Computed properties of InAlS3 (R-3)

The starting structure is that of In2S3 (R-3c), with 1/2 of the In replaced by Al in one ordered arrangement.

GPAW relaxed the cell in PBEsol, with GPAW's PBE PAW data sets, plane waves to 550 eV, Gaussian smearing of 0.1 eV. That geometry also served for SCAN (VASP). A copy was also relaxed with the machine-learned potential PET-OMAD-S.

Computing times, on virtual CPUs of a shared server
Method | k-points | One run
PBEsol (GPAW) | 6×6×6 | 3.9 min on 2 CPUs
SCAN (VASP) | 6×6×6 | not given
PET-OMAD-S | n/a | under 1 s on 1 CPU
One run is the wall time to compute the 10-atom cell from scratch, at fixed geometry with those k-points, plus any analysis of its bands, orbitals and charges, which differs between methods.

The formation energy's elemental references include the S8 molecule. In PBEsol, the valence edge lies off the points of symmetry and was only roughly located, which at times puts the hole mass 10% or more off.

The crystal is trigonal, R-3 (No. 148, hexagonal axes), with a = 6.277 Å, c = 17.055 Å. Its sites are Al 6c (0, 0, 0.3441); S 18f (0.3786, 0.0210, 0.0791); In 6c (0, 0, 0.1385). Al has 6 S at 2.40 to 2.43 Å; In has 6 S at 2.53 to 2.73 Å.

At 0 K, PET-OMAD-S finds no imaginary vibration in a supercell of 80 atoms.

Property | Method and value
Band gap (eV) | PBEsol gives 1.46, SCAN gives 2.10
Formation energy (eV/atom) | PBEsol gives −0.848, PET-OMAD-S gives −0.830
Volume per atom (Å³) | PBEsol gives 19.40, PET-OMAD-S gives 19.43
Bulk modulus (GPa) | PET-OMAD-S gives 88
Harmonic-mean electron mass (m_e) | PBEsol gives 0.138
Harmonic-mean hole mass (m_e) | PBEsol gives 0.69

In PBEsol the gap is indirect; the valence edge is mainly S p; the conduction edge is mainly S s and In s.